Relaxed structures: HfPdMn

In HfPdMn, every Pd atom was replaced by Zn, Pt or Au. Each began in the structure of HfPdMn, and the atoms and the lattice relaxed within its symmetry.

HfPdMn (I4mm), spin-polarized, relaxed in PBEsol:
{"group": "I4mm", "cell": {"a": 3.237, "c": 9.193}, "sites": [["Hf", "2a", 0, 0, 0.0014], ["Mn", "2a", 0, 0, 0.6693], ["Pd", "2a", 0, 0, 0.3303]]}

HfPdMn (I4mm), spin-polarized, relaxed in HSE06:
{"group": "I4mm", "cell": {"a": 3.318, "c": 9.553}, "sites": [["Hf", "2a", 0, 0, 0.9946], ["Mn", "2a", 0, 0, 0.6733], ["Pd", "2a", 0, 0, 0.3333]]}

HfPdMn (I4mm), spin-polarized, relaxed in HISS:
{"group": "I4mm", "cell": {"a": 3.326, "c": 9.594}, "sites": [["Hf", "2a", 0, 0, 0.9938], ["Mn", "2a", 0, 0, 0.6737], ["Pd", "2a", 0, 0, 0.3336]]}

HfZnMn (I4mm), spin-polarized, relaxed in r2SCAN (doubtful: it relaxed to a cell whose proportions differ from the given one's by over 8%):
{"group": "I4mm", "cell": {"a": 3.153, "c": 10.093}, "sites": [["Hf", "2a", 0, 0, 0.0031], ["Mn", "2a", 0, 0, 0.6803], ["Zn", "2a", 0, 0, 0.3178]]}

HfPtMn (I4mm), spin-polarized, unstable to distortion according to a learned potential, relaxed in r2SCAN:
{"group": "I4mm", "cell": {"a": 3.326, "c": 9.208}, "sites": [["Hf", "2a", 0, 0, 0.9956], ["Mn", "2a", 0, 0, 0.6712], ["Pt", "2a", 0, 0, 0.3342]]}

HfPtMn (I4mm), spin-polarized, unstable to distortion according to a learned potential, relaxed in HSE06:
{"group": "I4mm", "cell": {"a": 3.356, "c": 9.313}, "sites": [["Hf", "2a", 0, 0, 0.993], ["Mn", "2a", 0, 0, 0.6722], ["Pt", "2a", 0, 0, 0.336]]}

HfPtMn (I4mm), spin-polarized, unstable to distortion according to a learned potential, relaxed in HISS:
{"group": "I4mm", "cell": {"a": 3.358, "c": 9.344}, "sites": [["Hf", "2a", 0, 0, 0.9922], ["Mn", "2a", 0, 0, 0.6723], ["Pt", "2a", 0, 0, 0.3366]]}

HfAuMn (I4mm), spin-polarized, not the ground state, relaxed in r2SCAN:
{"group": "I4mm", "cell": {"a": 3.377, "c": 9.32}, "sites": [["Au", "2a", 0, 0, 0.3303], ["Hf", "2a", 0, 0, 0.001], ["Mn", "2a", 0, 0, 0.6699]]}

HfAuMn (I4mm), spin-polarized, not the ground state, relaxed in HSE06:
{"group": "I4mm", "cell": {"a": 3.379, "c": 9.624}, "sites": [["Au", "2a", 0, 0, 0.3306], ["Hf", "2a", 0, 0, 0.9987], ["Mn", "2a", 0, 0, 0.6718]]}

HfAuMn (I4mm), held on the lattice of HfPdMn, spin-polarized, relaxed in PBEsol:
{"group": "I4mm", "cell": {"a": 3.238, "c": 9.196}, "sites": [["Au", "2a", 0, 0, 0.3275], ["Hf", "2a", 0, 0, 0.0067], ["Mn", "2a", 0, 0, 0.6669]]}

HfAuMn (I4mm), held on the lattice of HfPdMn, spin-polarized, relaxed in r2SCAN:
{"group": "I4mm", "cell": {"a": 3.285, "c": 9.416}, "sites": [["Au", "2a", 0, 0, 0.3284], ["Hf", "2a", 0, 0, 0.0025], ["Mn", "2a", 0, 0, 0.6702]]}

HfAuMn (I4mm), held on the lattice of HfPdMn, spin-polarized, relaxed in HSE06:
{"group": "I4mm", "cell": {"a": 3.318, "c": 9.554}, "sites": [["Au", "2a", 0, 0, 0.3294], ["Hf", "2a", 0, 0, 0], ["Mn", "2a", 0, 0, 0.6717]]}

HfAuMn (I4mm), held on the lattice of HfPdMn, spin-polarized, relaxed in HISS:
{"group": "I4mm", "cell": {"a": 3.325, "c": 9.598}, "sites": [["Au", "2a", 0, 0, 0.3298], ["Hf", "2a", 0, 0, 0.9989], ["Mn", "2a", 0, 0, 0.6724]]}
